Relaxed structures: GaAl5Sb6

One point defect at a time was put into GaAl5Sb6: Sb vacancy (site 3 of 6); Sb vacancy (site 4 of 6); Al-on-Sb antisite (site 6 of 6). The perfect cell has 24 atoms. Its lattice was held, and the atoms relaxed.

A neutral Sb vacancy (site 3 of 6) in GaAl5Sb6 (Pm), 24-atom cell, spin-polarized, relaxed in PBEsol (VASP):
23
Lattice="4.3606 -7.5401 0 4.3606 7.5401 0 4.3606 0.0102 10.66" pbc="T T T"
Al 2.18 3.634 0.082
Al 6.541 3.729 0.05
Sb 6.541 -1.247 0.654
Sb 2.18 -1.257 0.878
Sb 4.302 -5.079 1.11
Sb 4.419 2.461 1.11
Al 6.541 -1.751 3.29
Al 2.18 -1.183 3.556
Al 4.626 2.34 3.903
Al 8.456 2.34 3.903
Sb 6.541 -6.23 4.498
Sb 4.305 -2.542 4.491
Sb 8.777 -2.542 4.491
Al 6.541 1.568 6.373
Al 4.387 -2.39 7.196
Al 8.695 -2.39 7.196
Al 10.902 1.241 7.157
Sb 4.536 0.195 7.863
Sb 8.546 0.195 7.863
Sb 6.541 -3.755 8.03
Sb 6.541 3.807 7.964
Ga 4.443 0.083 10.577
Ga 8.638 0.083 10.577

A neutral Sb vacancy (site 4 of 6) in GaAl5Sb6 (Pm), 24-atom cell, relaxed in PBEsol (VASP):
23
Lattice="4.3606 -7.5401 0 4.3606 7.5401 0 4.3606 0.0102 10.66" pbc="T T T"
Al 2.201 -3.655 0.121
Al 6.52 -3.655 0.121
Ga 8.721 -0.055 0.081
Sb 2.365 -1.063 0.75
Sb 6.357 -1.063 0.75
Sb 4.361 -5.043 0.917
Sb 4.361 2.539 0.865
Al 2.247 -1.203 3.463
Al 6.474 -1.203 3.463
Al 4.361 2.383 3.623
Al 8.721 2.474 3.596
Sb 8.721 -2.519 4.247
Sb 4.361 -2.523 4.433
Sb 6.49 -6.332 4.635
Sb 6.592 1.208 4.635
Al 8.721 -2.964 6.889
Al 4.361 -2.458 7.108
Al 6.725 1.138 7.392
Al 10.717 1.138 7.392
Sb 6.487 -3.786 8.074
Sb 4.361 0.025 8.088
Sb 6.595 3.754 8.074
Ga 8.721 0.336 9.871

A neutral Al-on-Sb antisite (site 6 of 6) in GaAl5Sb6 (Pm), 24-atom cell, relaxed in PBEsol (VASP):
24
Lattice="4.3606 -7.5401 0 4.3606 7.5401 0 4.3606 0.0102 10.66" pbc="T T T"
Ga 4.374 0 0.007
Ga 8.708 0 0.007
Al 6.541 3.76 0.004
Sb 4.361 -5.04 0.9
Sb 6.541 -1.267 0.872
Sb 2.18 -1.243 0.862
Sb 4.36 2.5 0.9
Al 2.18 -1.243 3.528
Al 6.541 -1.231 3.525
Al 4.368 2.507 3.56
Al 8.714 2.507 3.56
Sb 4.368 -2.499 4.414
Sb 8.714 -2.499 4.414
Sb 6.541 -6.279 4.453
Sb 6.541 1.259 4.478
Al 8.778 -2.534 7.072
Al 6.541 1.327 7.131
Al 10.902 1.264 7.122
Al 8.664 5.006 7.072
Sb 6.541 -3.75 7.99
Sb 4.362 0.003 8.016
Sb 8.72 0.003 8.016
Al 6.541 3.798 8.083
Al 6.541 3.753 10.613
